Relaxed structures: CdZn7O8

One point defect at a time was put into CdZn7O8: O vacancy (site 5 of 8); Zn vacancy (site 6 of 7). The perfect cell has 64 atoms. Its lattice was held, and the atoms relaxed.

CdZn7O8 (P3m1), relaxed in r2SCAN+D4:
{"group": "P3m1", "cell": {"a": 3.254, "c": 21.261}, "sites": [["Cd", "1c", "2/3", "1/3", 0.4967], ["O", "1a", 0, 0, 0.0287], ["O", "1a", 0, 0, 0.2715], ["O", "1a", 0, 0, 0.5441], ["O", "1a", 0, 0, 0.7858], ["O", "1c", "2/3", "1/3", 0.1501], ["O", "1c", "2/3", "1/3", 0.3929], ["O", "1c", "2/3", "1/3", 0.6644], ["O", "1c", "2/3", "1/3", 0.9073], ["Zn", "1a", 0, 0, 0.1211], ["Zn", "1a", 0, 0, 0.364], ["Zn", "1a", 0, 0, 0.6354], ["Zn", "1a", 0, 0, 0.8783], ["Zn", "1c", "2/3", "1/3", 0.2426], ["Zn", "1c", "2/3", "1/3", 0.7568], ["Zn", "1c", "2/3", "1/3", 0.9997]]}

A neutral O vacancy (site 5 of 8) in CdZn7O8 (P3m1), 64-atom cell, relaxed in r2SCAN:
{"group": "P3m1", "cell": {"a": 6.529, "c": 21.32}, "sites": [["Cd", "1b", "1/3", "2/3", 0.5025], ["Cd", "3d", 0.3298, 0.1649, 0.5064], ["O", "1a", 0, 0, 0.2139], ["O", "1a", 0, 0, 0.4569], ["O", "1a", 0, 0, 0.9702], ["O", "1b", "1/3", "2/3", 0.091], ["O", "1b", "1/3", "2/3", 0.3372], ["O", "1b", "1/3", "2/3", 0.6069], ["O", "1b", "1/3", "2/3", 0.849], ["O", "3d", 0.0007, 0.5003, 0.214], ["O", "3d", 0.3247, 0.1623, 0.6107], ["O", "3d", 0.3301, 0.1651, 0.8462], ["O", "3d", 0.3336, 0.1668, 0.3361], ["O", "3d", 0.3336, 0.1668, 0.0918], ["O", "3d", 0.5005, 0.0011, 0.9688], ["O", "3d", 0.5009, 0.0019, 0.7288], ["O", "3d", 0.5025, 0.005, 0.458], ["Zn", "1a", 0, 0, 0.1213], ["Zn", "1a", 0, 0, 0.3656], ["Zn", "1a", 0, 0, 0.6512], ["Zn", "1a", 0, 0, 0.8781], ["Zn", "1b", "1/3", "2/3", 0.2445], ["Zn", "1b", "1/3", "2/3", 0.7567], ["Zn", "1b", "1/3", "2/3", 0.9981], ["Zn", "3d", 0.0008, 0.5004, 0.636], ["Zn", "3d", 0.0008, 0.5004, 0.1214], ["Zn", "3d", 0.3153, 0.1577, 0.7536], ["Zn", "3d", 0.3335, 0.1667, 0.2436], ["Zn", "3d", 0.3344, 0.1672, 0.9993], ["Zn", "3d", 0.5007, 0.0015, 0.3663], ["Zn", "3d", 0.5009, 0.0019, 0.876]]}

A neutral O vacancy (site 5 of 8) in CdZn7O8 (P3m1), 64-atom cell, relaxed in PBEsol:
{"group": "P3m1", "cell": {"a": 6.516, "c": 21.315}, "sites": [["Cd", "1b", "1/3", "2/3", 0.5027], ["Cd", "3d", 0.3295, 0.1648, 0.5068], ["O", "1a", 0, 0, 0.214], ["O", "1a", 0, 0, 0.4571], ["O", "1a", 0, 0, 0.9699], ["O", "1b", "1/3", "2/3", 0.0909], ["O", "1b", "1/3", "2/3", 0.3374], ["O", "1b", "1/3", "2/3", 0.6065], ["O", "1b", "1/3", "2/3", 0.8487], ["O", "3d", 0.0007, 0.5004, 0.2141], ["O", "3d", 0.3242, 0.1621, 0.6106], ["O", "3d", 0.3301, 0.165, 0.8458], ["O", "3d", 0.3336, 0.1668, 0.3363], ["O", "3d", 0.3336, 0.1668, 0.0917], ["O", "3d", 0.5005, 0.0011, 0.9686], ["O", "3d", 0.5009, 0.0018, 0.7285], ["O", "3d", 0.5027, 0.0053, 0.4583], ["Zn", "1a", 0, 0, 0.1214], ["Zn", "1a", 0, 0, 0.3659], ["Zn", "1a", 0, 0, 0.6512], ["Zn", "1a", 0, 0, 0.8779], ["Zn", "1b", "1/3", "2/3", 0.2447], ["Zn", "1b", "1/3", "2/3", 0.7565], ["Zn", "1b", "1/3", "2/3", 0.9981], ["Zn", "3d", 0.0008, 0.5004, 0.1215], ["Zn", "3d", 0.001, 0.5005, 0.6358], ["Zn", "3d", 0.3148, 0.1574, 0.7533], ["Zn", "3d", 0.3335, 0.1667, 0.2438], ["Zn", "3d", 0.3343, 0.1672, 0.9992], ["Zn", "3d", 0.5008, 0.0015, 0.3667], ["Zn", "3d", 0.5009, 0.0019, 0.8759]]}

A neutral O vacancy (site 5 of 8) in CdZn7O8 (P3m1), 64-atom cell, relaxed in r2SCAN+D4:
{"group": "P3m1", "cell": {"a": 6.509, "c": 21.261}, "sites": [["Cd", "1c", "2/3", "1/3", 0.5025], ["Cd", "3d", 0.1686, 0.3371, 0.5067], ["O", "1b", "1/3", "2/3", 0.2139], ["O", "1b", "1/3", "2/3", 0.4569], ["O", "1b", "1/3", "2/3", 0.9702], ["O", "1c", "2/3", "1/3", 0.0908], ["O", "1c", "2/3", "1/3", 0.3373], ["O", "1c", "2/3", "1/3", 0.6069], ["O", "1c", "2/3", "1/3", 0.849], ["O", "3d", 0.1665, 0.333, 0.0918], ["O", "3d", 0.1665, 0.3331, 0.3361], ["O", "3d", 0.1684, 0.3368, 0.8461], ["O", "3d", 0.1712, 0.3425, 0.6109], ["O", "3d", 0.328, 0.164, 0.458], ["O", "3d", 0.3313, 0.1657, 0.7289], ["O", "3d", 0.3322, 0.1661, 0.9687], ["O", "3d", 0.3341, 0.1671, 0.214], ["Zn", "1b", "1/3", "2/3", 0.1213], ["Zn", "1b", "1/3", "2/3", 0.3655], ["Zn", "1b", "1/3", "2/3", 0.6517], ["Zn", "1b", "1/3", "2/3", 0.8782], ["Zn", "1c", "2/3", "1/3", 0.2445], ["Zn", "1c", "2/3", "1/3", 0.7568], ["Zn", "1c", "2/3", "1/3", 0.9979], ["Zn", "3d", 0.1661, 0.3322, 0.9992], ["Zn", "3d", 0.1666, 0.3332, 0.2436], ["Zn", "3d", 0.1764, 0.3528, 0.7535], ["Zn", "3d", 0.3312, 0.1656, 0.8759], ["Zn", "3d", 0.3317, 0.1659, 0.3663], ["Zn", "3d", 0.3342, 0.1671, 0.6361], ["Zn", "3d", 0.3343, 0.1671, 0.1214]]}

A neutral Zn vacancy (site 6 of 7) in CdZn7O8 (P3m1), 64-atom cell, spin-polarized, relaxed in r2SCAN:
{"group": "P3m1", "cell": {"a": 6.529, "c": 21.32}, "sites": [["Cd", "1b", "1/3", "2/3", 0.5028], ["Cd", "3d", 0.3334, 0.1667, 0.5032], ["O", "1a", 0, 0, 0.2128], ["O", "1a", 0, 0, 0.4555], ["O", "1a", 0, 0, 0.7284], ["O", "1a", 0, 0, 0.9824], ["O", "1b", "1/3", "2/3", 0.0935], ["O", "1b", "1/3", "2/3", 0.3353], ["O", "1b", "1/3", "2/3", 0.606], ["O", "1b", "1/3", "2/3", 0.8509], ["O", "3d", 0.0003, 0.5002, 0.2144], ["O", "3d", 0.0005, 0.5003, 0.7281], ["O", "3d", 0.0005, 0.5003, 0.9724], ["O", "3d", 0.333, 0.1665, 0.3349], ["O", "3d", 0.3332, 0.1666, 0.6063], ["O", "3d", 0.3366, 0.1683, 0.0935], ["O", "3d", 0.3611, 0.1806, 0.8489], ["O", "3d", 0.5002, 0.0004, 0.4553], ["Zn", "1a", 0, 0, 0.1186], ["Zn", "1a", 0, 0, 0.3643], ["Zn", "1a", 0, 0, 0.6362], ["Zn", "1b", "1/3", "2/3", 0.0005], ["Zn", "1b", "1/3", "2/3", 0.2427], ["Zn", "1b", "1/3", "2/3", 0.7579], ["Zn", "3d", 0.0002, 0.5001, 0.6364], ["Zn", "3d", 0.001, 0.5005, 0.8796], ["Zn", "3d", 0.3306, 0.1653, 0.9989], ["Zn", "3d", 0.3312, 0.1656, 0.7592], ["Zn", "3d", 0.3319, 0.166, 0.2421], ["Zn", "3d", 0.5002, 0.0004, 0.3641], ["Zn", "3d", 0.5002, 0.0005, 0.1213]]}

A neutral Zn vacancy (site 6 of 7) in CdZn7O8 (P3m1), 64-atom cell, spin-polarized, relaxed in PBEsol:
{"group": "P3m1", "cell": {"a": 6.516, "c": 21.315}, "sites": [["Cd", "1c", "2/3", "1/3", 0.5032], ["Cd", "3d", 0.1666, 0.3332, 0.5035], ["O", "1b", "1/3", "2/3", 0.2126], ["O", "1b", "1/3", "2/3", 0.4556], ["O", "1b", "1/3", "2/3", 0.7281], ["O", "1b", "1/3", "2/3", 0.983], ["O", "1c", "2/3", "1/3", 0.0932], ["O", "1c", "2/3", "1/3", 0.3355], ["O", "1c", "2/3", "1/3", 0.6057], ["O", "1c", "2/3", "1/3", 0.851], ["O", "3d", 0.1543, 0.3087, 0.8491], ["O", "3d", 0.1648, 0.3296, 0.0934], ["O", "3d", 0.1667, 0.3334, 0.606], ["O", "3d", 0.1669, 0.3337, 0.335], ["O", "3d", 0.3329, 0.1665, 0.4554], ["O", "3d", 0.3337, 0.1668, 0.9721], ["O", "3d", 0.3337, 0.1669, 0.2144], ["O", "3d", 0.3338, 0.1669, 0.728], ["Zn", "1b", "1/3", "2/3", 0.1183], ["Zn", "1b", "1/3", "2/3", 0.3646], ["Zn", "1b", "1/3", "2/3", 0.6362], ["Zn", "1c", "2/3", "1/3", 0.0001], ["Zn", "1c", "2/3", "1/3", 0.2429], ["Zn", "1c", "2/3", "1/3", 0.758], ["Zn", "3d", 0.1675, 0.3349, 0.2422], ["Zn", "3d", 0.1679, 0.3358, 0.7597], ["Zn", "3d", 0.168, 0.3359, 0.9987], ["Zn", "3d", 0.3324, 0.1662, 0.8789], ["Zn", "3d", 0.3328, 0.1664, 0.3644], ["Zn", "3d", 0.333, 0.1665, 0.1213], ["Zn", "3d", 0.3335, 0.1668, 0.6364]]}

A neutral Zn vacancy (site 6 of 7) in CdZn7O8 (P3m1), 64-atom cell, spin-polarized, relaxed in r2SCAN+D4:
{"group": "P3m1", "cell": {"a": 6.509, "c": 21.261}, "sites": [["Cd", "1b", "1/3", "2/3", 0.5031], ["Cd", "3d", 0.3335, 0.1667, 0.5033], ["O", "1a", 0, 0, 0.2127], ["O", "1a", 0, 0, 0.4554], ["O", "1a", 0, 0, 0.7285], ["O", "1a", 0, 0, 0.9815], ["O", "1b", "1/3", "2/3", 0.0935], ["O", "1b", "1/3", "2/3", 0.3351], ["O", "1b", "1/3", "2/3", 0.6062], ["O", "1b", "1/3", "2/3", 0.851], ["O", "3d", 0.0002, 0.5001, 0.2142], ["O", "3d", 0.0003, 0.5001, 0.7284], ["O", "3d", 0.0006, 0.5003, 0.9724], ["O", "3d", 0.333, 0.1665, 0.3348], ["O", "3d", 0.3333, 0.1666, 0.6064], ["O", "3d", 0.3364, 0.1682, 0.0932], ["O", "3d", 0.3592, 0.1796, 0.8494], ["O", "3d", 0.5001, 0.0003, 0.4552], ["Zn", "1a", 0, 0, 0.1186], ["Zn", "1a", 0, 0, 0.3642], ["Zn", "1a", 0, 0, 0.6363], ["Zn", "1b", "1/3", "2/3", 0.0005], ["Zn", "1b", "1/3", "2/3", 0.2425], ["Zn", "1b", "1/3", "2/3", 0.758], ["Zn", "3d", 0.0001, 0.5, 0.6366], ["Zn", "3d", 0.0009, 0.5004, 0.8796], ["Zn", "3d", 0.3302, 0.1651, 0.9987], ["Zn", "3d", 0.3308, 0.1654, 0.7596], ["Zn", "3d", 0.332, 0.166, 0.242], ["Zn", "3d", 0.5002, 0.0004, 0.364], ["Zn", "3d", 0.5003, 0.0006, 0.1211]]}
